Relaxed structures: Al6BAs7

Biaxial strain was applied to Al6BAs7 in the (0001) plane. Positive strain is tensile. Indices refer to the conventional cell of the ordered crystal (R3m). On the cubic axes of the simpler crystal in which B and Al aren't told apart, (0001) is of the type {111}. The atoms and the rest of the lattice relaxed, so that the only stress is the imposed one.

Al6BAs7 (R3m), relaxed in HSE06 (VASP):
{"group": "R3m", "cell": {"a": 3.93, "c": 67.785}, "sites": [["Al", "3a", 0, 0, 0.003], ["Al", "3a", 0, 0, 0.141], ["Al", "3a", 0, 0, 0.2876], ["Al", "3a", 0, 0, 0.4255], ["Al", "3a", 0, 0, 0.572], ["Al", "3a", 0, 0, 0.8565], ["As", "3a", 0, 0, 0.0394], ["As", "3a", 0, 0, 0.1772], ["As", "3a", 0, 0, 0.3237], ["As", "3a", 0, 0, 0.4616], ["As", "3a", 0, 0, 0.6082], ["As", "3a", 0, 0, 0.7461], ["As", "3a", 0, 0, 0.8927], ["B", "3a", 0, 0, 0.7155]]}

Al6BAs7 (R3m), +0.75% biaxial strain in the (0001) plane, relaxed in HSE06 (VASP):
{"group": "R3m", "cell": {"a": 3.959, "c": 67.547}, "sites": [["Al", "3a", 0, 0, 0.1435], ["Al", "3a", 0, 0, 0.428], ["Al", "3a", 0, 0, 0.5746], ["Al", "3a", 0, 0, 0.7125], ["Al", "3a", 0, 0, 0.859], ["Al", "3a", 0, 0, 0.9971], ["As", "3a", 0, 0, 0.1073], ["As", "3a", 0, 0, 0.2538], ["As", "3a", 0, 0, 0.3917], ["As", "3a", 0, 0, 0.5383], ["As", "3a", 0, 0, 0.6762], ["As", "3a", 0, 0, 0.8228], ["As", "3a", 0, 0, 0.9606], ["B", "3a", 0, 0, 0.2845]]}

Al6BAs7 (R3m), +0.75% biaxial strain in the (0001) plane, relaxed in PBEsol (VASP):
{"group": "R3m", "cell": {"a": 3.961, "c": 67.647}, "sites": [["Al", "3a", 0, 0, 0.003], ["Al", "3a", 0, 0, 0.1409], ["Al", "3a", 0, 0, 0.2875], ["Al", "3a", 0, 0, 0.4254], ["Al", "3a", 0, 0, 0.572], ["Al", "3a", 0, 0, 0.8565], ["As", "3a", 0, 0, 0.0395], ["As", "3a", 0, 0, 0.1772], ["As", "3a", 0, 0, 0.3238], ["As", "3a", 0, 0, 0.4617], ["As", "3a", 0, 0, 0.6083], ["As", "3a", 0, 0, 0.7461], ["As", "3a", 0, 0, 0.8927], ["B", "3a", 0, 0, 0.7154]]}

Al6BAs7 (R3m), +0.75% biaxial strain in the (0001) plane, relaxed in r2SCAN (VASP):
{"group": "R3m", "cell": {"a": 3.965, "c": 67.552}, "sites": [["Al", "3a", 0, 0, 0.0028], ["Al", "3a", 0, 0, 0.141], ["Al", "3a", 0, 0, 0.2874], ["Al", "3a", 0, 0, 0.4255], ["Al", "3a", 0, 0, 0.5719], ["Al", "3a", 0, 0, 0.8564], ["As", "3a", 0, 0, 0.0393], ["As", "3a", 0, 0, 0.1773], ["As", "3a", 0, 0, 0.3237], ["As", "3a", 0, 0, 0.4618], ["As", "3a", 0, 0, 0.6082], ["As", "3a", 0, 0, 0.7463], ["As", "3a", 0, 0, 0.8927], ["B", "3a", 0, 0, 0.7156]]}

Al6BAs7 (R3m), +1.5% biaxial strain in the (0001) plane, relaxed in HSE06 (VASP):
{"group": "R3m", "cell": {"a": 3.989, "c": 67.316}, "sites": [["Al", "3a", 0, 0, 0.0028], ["Al", "3a", 0, 0, 0.1409], ["Al", "3a", 0, 0, 0.2874], ["Al", "3a", 0, 0, 0.4254], ["Al", "3a", 0, 0, 0.5719], ["Al", "3a", 0, 0, 0.8564], ["As", "3a", 0, 0, 0.0394], ["As", "3a", 0, 0, 0.1773], ["As", "3a", 0, 0, 0.3238], ["As", "3a", 0, 0, 0.4618], ["As", "3a", 0, 0, 0.6083], ["As", "3a", 0, 0, 0.7463], ["As", "3a", 0, 0, 0.8928], ["B", "3a", 0, 0, 0.7155]]}

Al6BAs7 (R3m), +1.5% biaxial strain in the (0001) plane, relaxed in PBEsol (VASP):
{"group": "R3m", "cell": {"a": 3.991, "c": 67.392}, "sites": [["Al", "3a", 0, 0, 0.1436], ["Al", "3a", 0, 0, 0.4281], ["Al", "3a", 0, 0, 0.5746], ["Al", "3a", 0, 0, 0.7126], ["Al", "3a", 0, 0, 0.8591], ["Al", "3a", 0, 0, 0.9971], ["As", "3a", 0, 0, 0.1072], ["As", "3a", 0, 0, 0.2538], ["As", "3a", 0, 0, 0.3917], ["As", "3a", 0, 0, 0.5382], ["As", "3a", 0, 0, 0.6761], ["As", "3a", 0, 0, 0.8227], ["As", "3a", 0, 0, 0.9605], ["B", "3a", 0, 0, 0.2846]]}

Al6BAs7 (R3m), +1.5% biaxial strain in the (0001) plane, relaxed in r2SCAN (VASP):
{"group": "R3m", "cell": {"a": 3.994, "c": 67.323}, "sites": [["Al", "3a", 0, 0, 0.0027], ["Al", "3a", 0, 0, 0.1409], ["Al", "3a", 0, 0, 0.2873], ["Al", "3a", 0, 0, 0.4255], ["Al", "3a", 0, 0, 0.5718], ["Al", "3a", 0, 0, 0.8564], ["As", "3a", 0, 0, 0.0393], ["As", "3a", 0, 0, 0.1774], ["As", "3a", 0, 0, 0.3238], ["As", "3a", 0, 0, 0.4619], ["As", "3a", 0, 0, 0.6083], ["As", "3a", 0, 0, 0.7464], ["As", "3a", 0, 0, 0.8928], ["B", "3a", 0, 0, 0.7156]]}

Al6BAs7 (R3m), +2.25% biaxial strain in the (0001) plane, relaxed in HSE06 (VASP):
{"group": "R3m", "cell": {"a": 4.018, "c": 67.091}, "sites": [["Al", "3a", 0, 0, 0.0026], ["Al", "3a", 0, 0, 0.1408], ["Al", "3a", 0, 0, 0.2873], ["Al", "3a", 0, 0, 0.4253], ["Al", "3a", 0, 0, 0.5718], ["Al", "3a", 0, 0, 0.8563], ["As", "3a", 0, 0, 0.0394], ["As", "3a", 0, 0, 0.1774], ["As", "3a", 0, 0, 0.3239], ["As", "3a", 0, 0, 0.4619], ["As", "3a", 0, 0, 0.6084], ["As", "3a", 0, 0, 0.7464], ["As", "3a", 0, 0, 0.8929], ["B", "3a", 0, 0, 0.7155]]}

Al6BAs7 (R3m), +2.25% biaxial strain in the (0001) plane, relaxed in PBEsol (VASP):
{"group": "R3m", "cell": {"a": 4.02, "c": 67.141}, "sites": [["Al", "3a", 0, 0, 0.1437], ["Al", "3a", 0, 0, 0.4282], ["Al", "3a", 0, 0, 0.5747], ["Al", "3a", 0, 0, 0.7127], ["Al", "3a", 0, 0, 0.8592], ["Al", "3a", 0, 0, 0.9973], ["As", "3a", 0, 0, 0.1071], ["As", "3a", 0, 0, 0.2537], ["As", "3a", 0, 0, 0.3916], ["As", "3a", 0, 0, 0.5381], ["As", "3a", 0, 0, 0.6761], ["As", "3a", 0, 0, 0.8226], ["As", "3a", 0, 0, 0.9605], ["B", "3a", 0, 0, 0.2846]]}

Al6BAs7 (R3m), +2.25% biaxial strain in the (0001) plane, relaxed in r2SCAN (VASP):
{"group": "R3m", "cell": {"a": 4.024, "c": 67.1}, "sites": [["Al", "3a", 0, 0, 0.1437], ["Al", "3a", 0, 0, 0.4282], ["Al", "3a", 0, 0, 0.5746], ["Al", "3a", 0, 0, 0.7128], ["Al", "3a", 0, 0, 0.8591], ["Al", "3a", 0, 0, 0.9974], ["As", "3a", 0, 0, 0.1071], ["As", "3a", 0, 0, 0.2535], ["As", "3a", 0, 0, 0.3917], ["As", "3a", 0, 0, 0.538], ["As", "3a", 0, 0, 0.6762], ["As", "3a", 0, 0, 0.8225], ["As", "3a", 0, 0, 0.9607], ["B", "3a", 0, 0, 0.2844]]}

Al6BAs7 (R3m), +2.25% biaxial strain in the (0001) plane, other dimensions held, relaxed in HSE06 (VASP):
{"group": "R3m", "cell": {"a": 4.018, "c": 67.786}, "sites": [["Al", "3a", 0, 0, 0.0028], ["Al", "3a", 0, 0, 0.1409], ["Al", "3a", 0, 0, 0.2873], ["Al", "3a", 0, 0, 0.4254], ["Al", "3a", 0, 0, 0.5719], ["Al", "3a", 0, 0, 0.8564], ["As", "3a", 0, 0, 0.0394], ["As", "3a", 0, 0, 0.1773], ["As", "3a", 0, 0, 0.3238], ["As", "3a", 0, 0, 0.4618], ["As", "3a", 0, 0, 0.6083], ["As", "3a", 0, 0, 0.7463], ["As", "3a", 0, 0, 0.8928], ["B", "3a", 0, 0, 0.7156]]}

Al6BAs7 (R3m), +2.25% biaxial strain in the (0001) plane, other dimensions held, relaxed in PBEsol (VASP):
{"group": "R3m", "cell": {"a": 4.02, "c": 67.907}, "sites": [["Al", "3a", 0, 0, 0.1436], ["Al", "3a", 0, 0, 0.4281], ["Al", "3a", 0, 0, 0.5747], ["Al", "3a", 0, 0, 0.7126], ["Al", "3a", 0, 0, 0.8591], ["Al", "3a", 0, 0, 0.9972], ["As", "3a", 0, 0, 0.1072], ["As", "3a", 0, 0, 0.2538], ["As", "3a", 0, 0, 0.3917], ["As", "3a", 0, 0, 0.5382], ["As", "3a", 0, 0, 0.6762], ["As", "3a", 0, 0, 0.8227], ["As", "3a", 0, 0, 0.9606], ["B", "3a", 0, 0, 0.2845]]}

Al6BAs7 (R3m), +2.25% biaxial strain in the (0001) plane, other dimensions held, relaxed in r2SCAN (VASP):
{"group": "R3m", "cell": {"a": 4.024, "c": 67.785}, "sites": [["Al", "3a", 0, 0, 0.1436], ["Al", "3a", 0, 0, 0.4282], ["Al", "3a", 0, 0, 0.5746], ["Al", "3a", 0, 0, 0.7127], ["Al", "3a", 0, 0, 0.8591], ["Al", "3a", 0, 0, 0.9973], ["As", "3a", 0, 0, 0.1072], ["As", "3a", 0, 0, 0.2536], ["As", "3a", 0, 0, 0.3917], ["As", "3a", 0, 0, 0.5381], ["As", "3a", 0, 0, 0.6762], ["As", "3a", 0, 0, 0.8226], ["As", "3a", 0, 0, 0.9608], ["B", "3a", 0, 0, 0.2843]]}
